Relaxed structures: SrAl2ZrO6

In SrAl2ZrO6, every Zr atom was replaced by Sn or Hf. Each began in the structure of SrAl2ZrO6, and the atoms and the lattice relaxed within its symmetry.

SrAl2HfO6 (R32), unstable to distortion according to a learned potential, relaxed in PBE (VASP):
{"group": "R32", "cell": {"a": 5.302, "c": 12.91}, "sites": [["Al", "6c", 0, 0, 0.2535], ["Hf", "3b", 0, 0, 0.5], ["O", "9d", 0, 0.4481, 0], ["O", "9e", 0, 0.6126, 0.5], ["Sr", "3a", 0, 0, 0]]}
